ErLu (P-6m2)

ErLu was modelled from ErDy (P-6m2) by replacing Dy by Lu.

Method
Our DFT code relaxed the cell in PBE, with our DFT code's soft PAW datasets, plane waves to 420 eV, Gaussian smearing of 0.1 eV. That geometry also served for all-electron PBEsol (FLEUR). A copy was also relaxed with the machine-learned potential MACE-MPA-0 and r2SCAN (our DFT code).

Computing times, on virtual CPUs of a shared Intel Xeon (Granite Rapids) server
Method | k-points | One run
PBE (our DFT code) | 12×12×6 | 1.7 min on 2 CPUs
PBEsol (FLEUR) | 12×12×6 | not given
r2SCAN (our DFT code) | 12×12×6 | 1.7 min on 2 CPUs
MACE-MPA-0 | n/a | under 1 s on 1 CPU
One run is the wall time to compute the 2-atom cell from scratch, at fixed geometry with those k-points, plus any analysis of its bands, orbitals and charges, which differs between methods.

The density of states is a broadened average over interpolated bands, and can be 20% or more from the value at the Fermi level itself. PBE: Without U the 4f levels lie too near the Fermi level. r2SCAN: Without U the 4f levels lie too near the Fermi level. PBEsol: The open 4f shell is treated as ordinary bands, which puts it at or too near the Fermi level, so gaps aren't realistic. The Fermi velocity is from interpolated bands, which at times puts it 10 to 20% too low. Bulk ErLu was computed with parallel spins. At its relaxed geometry under PBE, the lower of two antiparallel starts ends about 35 meV per magnetic atom lower, so the moment, gap and stability given are not the ground state's.

Properties
Property | PBE | MACE-MPA-0 | r2SCAN | PBEsol
Formation energy (eV/atom) | 0.043 | 0.001 | n/a | n/a
Spin moment per atom (μB) | 0.98 | n/a | 1.91 | 1.00
Volume per atom (Å³) | 31.09 | 29.83 | n/a | n/a
Bulk modulus (GPa) | n/a | 54 | n/a | n/a
Density of states at E_F (states/eV per atom) | 4.42 | n/a | 2.97 | 8.59
Mean Fermi velocity (10⁵ m/s) | 0.9 | n/a | 1.1 | 0.5

It has no band gap in PBE, and the states at the Fermi level are mainly Er f.

Stability
At 0 K, MACE-MPA-0 finds no imaginary vibration in a supercell of 64 atoms. In PBE it is unstable against its elements.

Structure
The crystal is hexagonal (P-6m2). Its primitive cell in POSCAR format:
ErLu
1.0
3.5607 0 0
-1.7804 3.0837 0
0 0 5.6627
Lu Er
1 1
Direct
0.6667 0.3333 0.5
0.3333 0.6667 0